CeSn3S8 (Pm-3m)

CeSn3S8 was derived from CeO2 (Fm-3m) by replacing O by S, then replacing 75% of the Ce by Sn in an ordered pattern.

Structure relaxed by r2SCAN in the program VASP. Relaxed separately: PBEsol (VASP), the machine-learned potential SevenNet-0 and MS1 (VASP).

Computing times, on virtual CPUs of a shared Intel Xeon server
Method | k-points | One run
r2SCAN (VASP) | 5×5×5 | not given
r2SCAN (GPAW) | 5×5×5 | 11 min on 8 CPUs
PBEsol (VASP) | 5×5×5 | not given
MS1 (VASP) | 5×5×5 | not given
HSE06 (VASP) | 3×3×3 | not given
HSE12s (VASP) | 3×3×3 | not given
SevenNet-0 | n/a | under 1 s on 1 CPU
One run is the wall time to compute the 12-atom cell from scratch, at fixed geometry with those k-points, plus any analysis of its bands, orbitals and charges, which differs between methods.

A machine-learned potential finds that this structure, once disturbed, distorts and gains at least 230 meV per atom. The formation energy's elemental references include the S8 molecule. MS1 is a meta-GGA “made simple”, with one fitted parameter. The density of states is a broadened average over interpolated bands, and can be 20% or more from the value at the Fermi level itself.

Cubic, Pm-3m (No. 221), with a = 6.473 Å
S 8g (0.252, 0.252, 0.252)
Ce 1a (0, 0, 0)
Sn 3c (0, 1/2, 1/2)

Formation energy (eV/atom): r2SCAN gives −0.378, PBEsol gives −0.375, SevenNet-0 gives −0.452, MS1 gives −0.259
Volume per atom (Å³): r2SCAN gives 22.60, PBEsol gives 22.06, SevenNet-0 gives 22.33, MS1 gives 22.72
Bulk modulus (GPa): SevenNet-0 gives 72
Density of states within 0.4 eV of E_F (states/eV per atom): r2SCAN gives 0.78, PBEsol gives 0.85, MS1 gives 0.77

It has no band gap in r2SCAN, and the states at the Fermi level are mainly S p.

At 0 K, SevenNet-0 finds it unstable, with imaginary vibration at the zone centre (down to 147i cm⁻¹).